Relaxed structures: NaPSe2

One point defect at a time was put into NaPSe2: P-on-Se antisite (4-fold site); Se vacancy (5-fold site). The perfect cell has 32 atoms. Its lattice was held, and the atoms relaxed.

A neutral P-on-Se antisite (4-fold site) in NaPSe2 (C2/m), 32-atom cell, spin-polarized, relaxed in r2SCAN (VASP):
32
Lattice="5.6684 5.4773 -5.5364 6.2586 -5.3689 6.1596 5.5596 -6.4638 -5.766" pbc="T T T"
P 10.279 -1.823 -7.86
Se 10.087 -1.944 -5.664
Na 7.106 -1.981 -5.594
Se 7.071 -4.953 -5.452
Na 10.059 -4.908 -5.48
Se 7.105 1.01 -5.414
Se 13.028 -4.913 -5.133
P 6.881 -5.055 -3.254
P 6.795 0.736 -3.243
P 12.839 -5.024 -2.937
Se 4.548 -4.981 -2.828
Se 6.937 -7.375 -2.747
Se 4.528 1.042 -2.712
P 6.91 -1.342 -2.632
Se 10.505 -4.941 -2.513
Se 12.901 -7.34 -2.433
Se 10.544 1.023 -2.395
Se 12.935 -1.37 -2.316
P 4.813 -1.206 -2.096
P 10.569 -7.26 -2.008
P 10.6 -1.295 -1.889
Na 1.492 -1.494 0.05
Na 4.441 -4.447 0.148
Se 4.466 -1.443 0.074
Na 7.399 -7.408 0.246
Se 10.385 -7.376 0.187
Na 10.36 -10.373 0.345
Se 10.425 -1.412 0.31
Na 10.373 -4.397 0.435
Na 7.449 -1.44 0.354
Se 7.405 -4.417 0.521
P 7.21 -4.536 2.718

A neutral P-on-Se antisite (4-fold site) in NaPSe2 (C2/m), 32-atom cell, spin-polarized, relaxed in PBE (VASP):
32
Lattice="5.7368 5.5431 -5.6123 6.3927 -5.4224 6.315 5.618 -6.6031 -5.915" pbc="T T T"
Se 10.347 0.43 -8.511
P 10.426 -1.903 -8.004
Se 10.223 -2.016 -5.789
Na 7.184 -2.021 -5.706
Na 10.188 -5.03 -5.567
Se 7.156 -5.052 -5.539
Se 7.202 1.011 -5.47
Se 13.217 -5.015 -5.186
P 6.959 -5.162 -3.323
P 6.878 0.726 -3.28
P 13.032 -5.132 -2.972
Se 7.033 -7.497 -2.818
P 7.003 -1.368 -2.668
Se 4.595 1.043 -2.749
Se 13.091 -7.463 -2.466
Se 10.682 -5.052 -2.546
Se 13.123 -1.397 -2.314
P 4.89 -1.222 -2.131
P 10.744 -7.386 -2.04
P 10.774 -1.305 -1.889
Na 1.496 -1.498 0.05
Se 4.532 -1.472 0.058
Se 10.553 -7.498 0.175
Na 4.52 -4.526 0.151
Na 7.51 -7.519 0.25
Se 10.589 -1.427 0.327
Na 10.524 -10.537 0.351
Na 7.555 -1.448 0.393
Na 10.561 -4.457 0.455
Se 7.541 -4.483 0.577
P 7.354 -4.612 2.792
Se 5.006 -4.515 3.219

A neutral Se vacancy (5-fold site) in NaPSe2 (C2/m), 32-atom cell, relaxed in r2SCAN (VASP):
31
Lattice="5.6684 5.4773 -5.5364 6.2586 -5.3689 6.1596 5.5596 -6.4638 -5.766" pbc="T T T"
P 10.315 -1.788 -7.969
Se 10.085 -1.944 -5.783
Na 7.101 -1.847 -5.658
Na 10.173 -4.922 -5.556
Na 10.01 1.017 -5.419
Se 6.98 1.208 -5.394
Se 7.21 -4.801 -5.348
Na 13.033 -2.01 -5.319
Se 13.217 -5.037 -5.186
P 6.939 -5 -3.174
P 6.831 1.045 -3.188
P 12.98 -5.113 -2.983
Se 4.582 -4.936 -2.879
Se 6.989 -7.345 -2.798
Se 4.496 1.02 -2.761
Se 6.982 -1.266 -2.719
Se 10.656 -4.945 -2.597
Se 12.938 -7.431 -2.479
P 4.647 -1.305 -2.312
Se 10.27 0.708 -2.322
Se 12.621 -1.646 -2.244
P 10.599 -7.265 -2.114
P 10.798 -1.07 -0.89
Se 4.484 -1.458 -0.11
Na 1.537 -1.274 -0.036
Se 10.373 -7.354 0.086
Na 10.549 -10.297 0.264
Na 7.426 -1.533 0.277
Na 10.29 -4.4 0.373
Se 7.308 -4.5 0.762
P 6.945 -4.791 2.93

A neutral Se vacancy (5-fold site) in NaPSe2 (C2/m), 32-atom cell, relaxed in PBE (VASP):
31
Lattice="5.7368 5.5431 -5.6123 6.3927 -5.4224 6.315 5.618 -6.6031 -5.915" pbc="T T T"
P 10.422 -1.879 -8.13
Se 10.23 -1.997 -5.917
Na 7.184 -1.881 -5.752
Na 10.335 -5.036 -5.647
Na 10.179 1.013 -5.577
Se 7.299 -4.91 -5.475
Na 13.226 -2.038 -5.476
Se 7.105 1.208 -5.473
Se 13.413 -5.107 -5.263
P 6.99 -5.145 -3.29
P 7.003 1.064 -3.244
Se 4.617 -5.084 -3.009
P 13.194 -5.135 -3.037
Se 7.038 -7.508 -2.928
Se 4.65 1.047 -2.781
Se 7.15 -1.254 -2.738
Se 10.861 -4.97 -2.614
Se 13.157 -7.471 -2.498
P 4.794 -1.291 -2.362
Se 10.307 0.575 -2.279
P 10.807 -7.312 -2.162
Se 12.68 -1.801 -2.2
P 10.951 -1.105 -0.772
Se 4.583 -1.483 -0.144
Na 1.59 -1.288 -0.085
Se 10.542 -7.449 0.054
Na 10.729 -10.438 0.22
Na 7.527 -1.531 0.38
Na 10.481 -4.489 0.478
Se 7.39 -4.606 0.921
P 6.933 -4.991 3.085
